Relaxed structures: K2GeAs2

One point defect at a time was put into K2GeAs2: As vacancy; Li interstitial. The perfect cell has 30 atoms. Its lattice was held, and the atoms relaxed.

K2GeAs2 (Ibam), relaxed in PBEsol (GPAW):
{"group": "Ibam", "cell": {"a": 6.943, "b": 13.273, "c": 6.549}, "sites": [["As", "8j", 0.1721, 0.1055, 0.5], ["Ge", "4a", 0, 0, 0.25], ["K", "8j", 0.1656, 0.3584, 0.5]]}

A neutral As vacancy in K2GeAs2 (Ibam), 30-atom cell, spin-polarized, relaxed in PBEsol (GPAW):
29
Lattice="3.4713 -6.6367 -3.2744 -3.4713 -6.6367 3.2744 -6.9427 0 -13.0977" pbc="T T T"
K -4.623 -8.542 -13.206
As -5.724 -5.165 -13.123
K -5.808 -1.782 -13.121
Ge -6.836 -6.615 -11.406
K -5.751 -11.482 -9.929
As -1.282 -5.296 -9.851
As -4.711 -1.39 -9.853
K -2.24 -8.566 -9.842
As -8.129 -5.249 -9.791
K -4.677 -4.686 -9.793
Ge -6.768 -6.759 -8.303
Ge -0.037 -6.629 -8.186
As -1.217 -8.031 -6.535
As -5.78 -5.218 -6.529
K -2.36 -4.759 -6.52
K -4.639 -8.552 -6.416
Ge -6.964 -6.66 -4.947
Ge -0.018 -6.625 -4.9
As -2.31 -11.862 -3.279
As -5.759 -8.025 -3.26
As 1.2 -8.026 -3.282
K -4.649 -4.766 -3.274
K -1.165 -1.873 -3.272
K -2.311 -8.51 -3.225
As -1.2 -5.241 -3.235
Ge 0.032 -6.637 -1.607
K -1.156 -11.367 -0.032
As -1.196 -7.997 0.035
K -2.308 -4.758 0.043

A neutral Li interstitial in K2GeAs2 (Ibam), 30-atom cell, relaxed in PBEsol (GPAW):
{"group": "C2", "cell": {"a": 9.544, "b": 13.273, "c": 14.824, "beta": 105.4}, "sites": [["As", "4c", 0.0336, 0.3192, 0.1484], ["As", "4c", 0.0388, 0.0238, 0.6396], ["As", "4c", 0.1123, 0.8178, 0.1785], ["As", "4c", 0.1421, 0.5207, 0.6956], ["As", "4c", 0.1948, 0.8109, 0.4682], ["As", "4c", 0.2372, 0.5065, 0.9902], ["Ge", "2a", 0, 0.4183, 0], ["Ge", "2b", 0, 0.9165, 0.5], ["Ge", "4c", 0.1549, 0.9177, 0.3272], ["Ge", "4c", 0.1785, 0.4174, 0.8397], ["K", "4c", 0.0255, 0.0767, 0.1582], ["K", "4c", 0.0325, 0.2792, 0.638], ["K", "4c", 0.1302, 0.562, 0.1927], ["K", "4c", 0.1447, 0.7766, 0.6927], ["K", "4c", 0.1925, 0.5567, 0.4734], ["K", "4c", 0.2294, 0.7499, 0.9689], ["Li", "2a", 0, 0.9117, 0]]}
